Relaxed structures: LuNi4Ga2Al

Biaxial strain was applied to LuNi4Ga2Al in the (10-10) plane. Positive strain is tensile. Indices refer to the conventional cell of the ordered crystal (R-3m). The atoms and the rest of the lattice relaxed, so that the only stress is the imposed one.

LuNi4Ga2Al (R-3m), relaxed in r2SCAN:
{"group": "R-3m", "cell": {"a": 4.036, "c": 23.324}, "sites": [["Al", "3b", 0, 0, 0.5], ["Ga", "6c", 0, 0, 0.2441], ["Lu", "3a", 0, 0, 0], ["Ni", "6c", 0, 0, 0.1316], ["Ni", "6c", 0, 0, 0.4018]]}

LuNi4Ga2Al (R-3m), -1% biaxial strain in the (10-10) plane, relaxed in r2SCAN:
{"group": "C2/m", "cell": {"a": 7.056, "b": 3.996, "c": 8.065, "beta": 107.38}, "sites": [["Al", "2d", 0, 0.5, 0.5], ["Ga", "4i", 0.2435, 0, 0.7332], ["Lu", "2a", 0, 0, 0], ["Ni", "4i", 0.0968, 0.5, 0.797], ["Ni", "4i", 0.1326, 0, 0.3936]]}

LuNi4Ga2Al (R-3m), -1% biaxial strain in the (10-10) plane, relaxed in PBEsol:
{"group": "C2/m", "cell": {"a": 7.063, "b": 3.999, "c": 7.957, "beta": 107.73}, "sites": [["Al", "2d", 0, 0.5, 0.5], ["Ga", "4i", 0.2442, 0, 0.7352], ["Lu", "2a", 0, 0, 0], ["Ni", "4i", 0.0988, 0.5, 0.8026], ["Ni", "4i", 0.1318, 0, 0.3907]]}

LuNi4Ga2Al (R-3m), -0.5% biaxial strain in the (10-10) plane, relaxed in r2SCAN:
{"group": "C2/m", "cell": {"a": 7.022, "b": 4.016, "c": 8.091, "beta": 107.02}, "sites": [["Al", "2d", 0, 0.5, 0.5], ["Ga", "4i", 0.2438, 0, 0.7328], ["Lu", "2a", 0, 0, 0], ["Ni", "4i", 0.0975, 0.5, 0.7957], ["Ni", "4i", 0.1321, 0, 0.3942]]}

LuNi4Ga2Al (R-3m), -0.5% biaxial strain in the (10-10) plane, relaxed in PBEsol:
{"group": "C2/m", "cell": {"a": 7.028, "b": 4.019, "c": 7.98, "beta": 107.32}, "sites": [["Al", "2d", 0, 0.5, 0.5], ["Ga", "4i", 0.2445, 0, 0.7348], ["Lu", "2a", 0, 0, 0], ["Ni", "4i", 0.0994, 0.5, 0.8013], ["Ni", "4i", 0.1311, 0, 0.3912]]}

LuNi4Ga2Al (R-3m), -0.5% biaxial strain in the (10-10) plane, relaxed in HSE06:
{"group": "C2/m", "cell": {"a": 7.027, "b": 4.02, "c": 8.187, "beta": 106.8}, "sites": [["Al", "2d", 0, 0.5, 0.5], ["Ga", "4i", 0.2431, 0, 0.7301], ["Lu", "2a", 0, 0, 0], ["Ni", "4i", 0.0963, 0.5, 0.7919], ["Ni", "4i", 0.133, 0, 0.3969]]}

LuNi4Ga2Al (R-3m), +0.5% biaxial strain in the (10-10) plane, relaxed in r2SCAN:
{"group": "C2/m", "cell": {"a": 6.961, "b": 4.056, "c": 8.145, "beta": 106.38}, "sites": [["Al", "2d", 0, 0.5, 0.5], ["Ga", "4i", 0.2443, 0, 0.7319], ["Lu", "2a", 0, 0, 0], ["Ni", "4i", 0.0989, 0.5, 0.7936], ["Ni", "4i", 0.1311, 0, 0.3952]]}

LuNi4Ga2Al (R-3m), +0.5% biaxial strain in the (10-10) plane, relaxed in PBEsol:
{"group": "C2/m", "cell": {"a": 6.964, "b": 4.059, "c": 8.028, "beta": 106.58}, "sites": [["Al", "2d", 0, 0.5, 0.5], ["Ga", "4i", 0.245, 0, 0.7339], ["Lu", "2a", 0, 0, 0], ["Ni", "4i", 0.1007, 0.5, 0.7989], ["Ni", "4i", 0.13, 0, 0.392]]}

LuNi4Ga2Al (R-3m), +0.5% biaxial strain in the (10-10) plane, relaxed in HSE06:
{"group": "C2/m", "cell": {"a": 6.965, "b": 4.061, "c": 8.244, "beta": 106.21}, "sites": [["Al", "2d", 0, 0.5, 0.5], ["Ga", "4i", 0.2434, 0, 0.7295], ["Lu", "2a", 0, 0, 0], ["Ni", "4i", 0.0976, 0.5, 0.7898], ["Ni", "4i", 0.132, 0, 0.398]]}

LuNi4Ga2Al (R-3m), +1% biaxial strain in the (10-10) plane, relaxed in r2SCAN:
{"group": "C2/m", "cell": {"a": 6.932, "b": 4.076, "c": 8.173, "beta": 106.09}, "sites": [["Al", "2d", 0, 0.5, 0.5], ["Ga", "4i", 0.2445, 0, 0.7315], ["Lu", "2a", 0, 0, 0], ["Ni", "4i", 0.0997, 0.5, 0.7926], ["Ni", "4i", 0.1306, 0, 0.3957]]}

LuNi4Ga2Al (R-3m), +1% biaxial strain in the (10-10) plane, relaxed in PBEsol:
{"group": "C2/m", "cell": {"a": 6.934, "b": 4.079, "c": 8.054, "beta": 106.25}, "sites": [["Al", "2d", 0, 0.5, 0.5], ["Ga", "4i", 0.2452, 0, 0.7334], ["Lu", "2a", 0, 0, 0], ["Ni", "4i", 0.1013, 0.5, 0.7978], ["Ni", "4i", 0.1294, 0, 0.3925]]}

LuNi4Ga2Al (R-3m), +1% biaxial strain in the (10-10) plane, relaxed in HSE06:
{"group": "C2/m", "cell": {"a": 6.936, "b": 4.081, "c": 8.275, "beta": 105.96}, "sites": [["Al", "2d", 0, 0.5, 0.5], ["Ga", "4i", 0.2435, 0, 0.7292], ["Lu", "2a", 0, 0, 0], ["Ni", "4i", 0.0983, 0.5, 0.7888], ["Ni", "4i", 0.1315, 0, 0.3985]]}

LuNi4Ga2Al (R-3m), +1% biaxial strain in the (10-10) plane, other dimensions held, relaxed in r2SCAN:
{"group": "C2/m", "cell": {"a": 6.991, "b": 4.076, "c": 8.191, "beta": 106.53}, "sites": [["Al", "2d", 0, 0.5, 0.5], ["Ga", "4i", 0.2443, 0, 0.7315], ["Lu", "2a", 0, 0, 0], ["Ni", "4i", 0.0988, 0.5, 0.7925], ["Ni", "4i", 0.1311, 0, 0.3954]]}

LuNi4Ga2Al (R-3m), +1% biaxial strain in the (10-10) plane, other dimensions held, relaxed in PBEsol:
{"group": "C2/m", "cell": {"a": 6.996, "b": 4.079, "c": 8.077, "beta": 106.78}, "sites": [["Al", "2d", 0, 0.5, 0.5], ["Ga", "4i", 0.2449, 0, 0.7335], ["Lu", "2a", 0, 0, 0], ["Ni", "4i", 0.1004, 0.5, 0.7978], ["Ni", "4i", 0.13, 0, 0.3921]]}

LuNi4Ga2Al (R-3m), +1% biaxial strain in the (10-10) plane, other dimensions held, relaxed in HSE06:
{"group": "C2/m", "cell": {"a": 6.999, "b": 4.081, "c": 8.291, "beta": 106.34}, "sites": [["Al", "2d", 0, 0.5, 0.5], ["Ga", "4i", 0.2433, 0, 0.7291], ["Lu", "2a", 0, 0, 0], ["Ni", "4i", 0.0975, 0.5, 0.7887], ["Ni", "4i", 0.132, 0, 0.3982]]}
